Relaxed structures: Pb2ZrTiO6

One point defect at a time was put into Pb2ZrTiO6: O vacancy (next to 2 Zr); Pb vacancy; Ti-on-Pb antisite. The perfect cell has 30 atoms. Its lattice was held, and the atoms relaxed.

A neutral Pb vacancy in Pb2ZrTiO6 (Pmm2), 30-atom cell, relaxed in PBEsol:
29
Lattice="-4.2738 -4.0075 -0.0644 0.1195 0 -7.9315 4.2738 -8.015 0.0644" pbc="T T T"
O 2.31 -6.512 -7.894
O -1.484 -6.042 -7.919
O -1.719 -1.767 -7.925
O 0.62 -1.376 -6.432
O 0.22 -10.543 -6.349
O -1.735 -8.305 -6.198
O -1.461 -3.771 -6.178
Ti -1.813 -5.531 -6.12
Ti 1.933 -10.075 -5.958
Ti 2.086 -6.058 -5.973
O 0.282 -6.104 -5.92
O 2.199 -8.197 -5.753
Pb -0.302 -7.852 -4.268
Pb 3.99 -8.083 -4.15
O -1.934 -6.017 -4.238
O 1.873 -10.264 -4.088
O 2.658 -6.082 -4.09
O 2.32 -8.141 -2.228
O 0.18 -6.209 -2.161
Zr -1.894 -5.844 -2.16
Zr 2.023 -10.128 -2.059
Zr 2.124 -6.043 -2.083
O -1.913 -8.023 -1.939
O -1.433 -3.913 -1.858
O 0.104 -10.486 -1.625
O 0.371 -1.544 -1.571
Pb 3.813 -8.076 -0.023
Pb -0.213 -7.874 -0.037
Pb 0.151 -3.502 -0.02

A neutral Ti-on-Pb antisite in Pb2ZrTiO6 (Pmm2), 30-atom cell, spin-polarized, relaxed in PBEsol:
30
Lattice="-4.2738 -4.0075 -0.0644 0.1195 0 -7.9315 4.2738 -8.015 0.0644" pbc="T T T"
Pb -0.08 -7.938 -7.899
O -1.914 -6.051 -7.921
Pb -0.103 -4.185 -7.743
O 0.469 -5.975 -6.181
O 2.472 -8.003 -6.107
O -1.968 -4.111 -6.112
O 0.327 -9.99 -6.02
Ti 2.105 -9.995 -6.041
O -1.638 -7.997 -6.004
Ti -2.261 -6.203 -5.973
Ti 2.235 -6.09 -6.012
O 0.279 -2.621 -5.609
Ti -1.075 -3.817 -4.404
O -1.583 -5.82 -4.22
O -1.794 -1.931 -4.16
Pb -0.157 -8.1 -4.128
O 2.515 -6.036 -4.095
Pb 4.11 -7.963 -3.908
O -1.526 -3.964 -2.424
O -1.76 -7.953 -2.274
O 0.249 -10.159 -2.09
Zr -2.06 -5.96 -2.095
Zr -2.028 -1.995 -2.056
O 0.253 -1.684 -2.145
O 2.41 -7.971 -1.96
Zr 2.098 -5.938 -2.034
O 0.162 -6.02 -1.784
Pb 4.034 -7.903 -0.06
O 2.539 -5.888 0.01
O -1.731 -2.077 -0.027
